Relaxed structures: GaTe

In GaTe, one Te atom in 16 was replaced by Co, Zn or Au. All runs used one cell of 32 atoms, in which the atoms and the lattice relaxed.

Co substituting for Te in GaTe (P63/mmc), 1 in 16, spin-polarized, relaxed in r2SCAN+D3(BJ):
{"group": "P3m1", "cell": {"a": 8.101, "c": 16.75}, "sites": [["Co", "1a", 0, 0, 0.609], ["Ga", "1a", 0, 0, 0.1784], ["Ga", "1a", 0, 0, 0.3228], ["Ga", "1c", "2/3", "1/3", 0.6739], ["Ga", "1c", "2/3", "1/3", 0.8183], ["Ga", "3d", 0.0001, 0.5, 0.3261], ["Ga", "3d", 0.0011, 0.5005, 0.1811], ["Ga", "3d", 0.1547, 0.3095, 0.6722], ["Ga", "3d", 0.1634, 0.3268, 0.8181], ["Te", "1a", 0, 0, 0.8991], ["Te", "1c", "2/3", "1/3", 0.1064], ["Te", "1c", "2/3", "1/3", 0.4006], ["Te", "3d", 0.0011, 0.5006, 0.8921], ["Te", "3d", 0.0014, 0.5007, 0.6018], ["Te", "3d", 0.165, 0.3299, 0.401], ["Te", "3d", 0.1674, 0.3349, 0.1047]]}

Co substituting for Te in GaTe (P63/mmc), 1 in 16, spin-polarized, relaxed in rVV10:
{"group": "P3m1", "cell": {"a": 8.277, "c": 16.627}, "sites": [["Co", "1a", 0, 0, 0.5997], ["Ga", "1a", 0, 0, 0.1764], ["Ga", "1a", 0, 0, 0.325], ["Ga", "1c", "2/3", "1/3", 0.6714], ["Ga", "1c", "2/3", "1/3", 0.8199], ["Ga", "3d", 0.0012, 0.5006, 0.1796], ["Ga", "3d", 0.148, 0.2961, 0.6686], ["Ga", "3d", 0.1623, 0.3246, 0.8192], ["Ga", "3d", 0.5, 0, 0.329], ["Te", "1a", 0, 0, 0.9046], ["Te", "1c", "2/3", "1/3", 0.1026], ["Te", "1c", "2/3", "1/3", 0.4054], ["Te", "3d", 0.0019, 0.501, 0.8952], ["Te", "3d", 0.0024, 0.5012, 0.5996], ["Te", "3d", 0.1645, 0.329, 0.4063], ["Te", "3d", 0.1676, 0.3352, 0.1008]]}

Zn substituting for Te in GaTe (P63/mmc), 1 in 16, relaxed in r2SCAN+D3(BJ):
{"group": "P3m1", "cell": {"a": 8.129, "c": 16.918}, "sites": [["Ga", "1a", 0, 0, 0.1776], ["Ga", "1a", 0, 0, 0.3207], ["Ga", "1c", "2/3", "1/3", 0.676], ["Ga", "1c", "2/3", "1/3", 0.8198], ["Ga", "3d", 0.001, 0.5005, 0.3224], ["Ga", "3d", 0.001, 0.5005, 0.1789], ["Ga", "3d", 0.1699, 0.3399, 0.8195], ["Ga", "3d", 0.1717, 0.3434, 0.6751], ["Te", "1a", 0, 0, 0.8903], ["Te", "1c", "2/3", "1/3", 0.1054], ["Te", "1c", "2/3", "1/3", 0.3956], ["Te", "3d", 0.1656, 0.3312, 0.3967], ["Te", "3d", 0.1669, 0.3339, 0.104], ["Te", "3d", 0.5007, 0.0014, 0.5993], ["Te", "3d", 0.5014, 0.0029, 0.8958], ["Zn", "1a", 0, 0, 0.6396]]}

Zn substituting for Te in GaTe (P63/mmc), 1 in 16, relaxed in rVV10:
{"group": "P3m1", "cell": {"a": 8.318, "c": 16.815}, "sites": [["Ga", "1a", 0, 0, 0.1753], ["Ga", "1a", 0, 0, 0.3225], ["Ga", "1c", "2/3", "1/3", 0.6746], ["Ga", "1c", "2/3", "1/3", 0.8223], ["Ga", "3d", 0.0012, 0.5006, 0.1773], ["Ga", "3d", 0.0012, 0.5006, 0.3248], ["Ga", "3d", 0.1681, 0.3362, 0.8217], ["Ga", "3d", 0.1689, 0.3379, 0.6727], ["Te", "1a", 0, 0, 0.897], ["Te", "1c", "2/3", "1/3", 0.1019], ["Te", "1c", "2/3", "1/3", 0.3995], ["Te", "3d", 0.1651, 0.3303, 0.4012], ["Te", "3d", 0.1671, 0.3342, 0.1001], ["Te", "3d", 0.5007, 0.0013, 0.5962], ["Te", "3d", 0.5012, 0.0024, 0.8995], ["Zn", "1a", 0, 0, 0.6263]]}

Au substituting for Te in GaTe (P63/mmc), 1 in 16, relaxed in r2SCAN+D3(BJ):
{"group": "P3m1", "cell": {"a": 8.108, "c": 16.832}, "sites": [["Au", "1a", 0, 0, 0.6142], ["Ga", "1a", 0, 0, 0.1789], ["Ga", "1a", 0, 0, 0.3227], ["Ga", "1c", "2/3", "1/3", 0.675], ["Ga", "1c", "2/3", "1/3", 0.8191], ["Ga", "3d", 0.0011, 0.5006, 0.1805], ["Ga", "3d", 0.0012, 0.5006, 0.3247], ["Ga", "3d", 0.1646, 0.3292, 0.6743], ["Ga", "3d", 0.1662, 0.3325, 0.8191], ["Te", "1a", 0, 0, 0.895], ["Te", "1c", "2/3", "1/3", 0.1063], ["Te", "1c", "2/3", "1/3", 0.3981], ["Te", "3d", 0.1653, 0.3307, 0.3996], ["Te", "3d", 0.1671, 0.3341, 0.1048], ["Te", "3d", 0.5001, 0.0002, 0.5999], ["Te", "3d", 0.5002, 0.0004, 0.8941]]}

Au substituting for Te in GaTe (P63/mmc), 1 in 16, relaxed in rVV10:
{"group": "P3m1", "cell": {"a": 8.297, "c": 16.754}, "sites": [["Au", "1a", 0, 0, 0.6065], ["Ga", "1a", 0, 0, 0.1766], ["Ga", "1a", 0, 0, 0.3242], ["Ga", "1c", "2/3", "1/3", 0.6735], ["Ga", "1c", "2/3", "1/3", 0.8213], ["Ga", "3d", 0.0013, 0.5007, 0.1787], ["Ga", "3d", 0.0017, 0.5009, 0.3267], ["Ga", "3d", 0.1628, 0.3256, 0.672], ["Ga", "3d", 0.1652, 0.3304, 0.821], ["Te", "1a", 0, 0, 0.9004], ["Te", "1c", "2/3", "1/3", 0.1027], ["Te", "1c", "2/3", "1/3", 0.4013], ["Te", "3d", 0.0002, 0.5001, 0.5971], ["Te", "3d", 0.1649, 0.3297, 0.4038], ["Te", "3d", 0.1672, 0.3345, 0.1009], ["Te", "3d", 0.5, 0.0001, 0.8976]]}
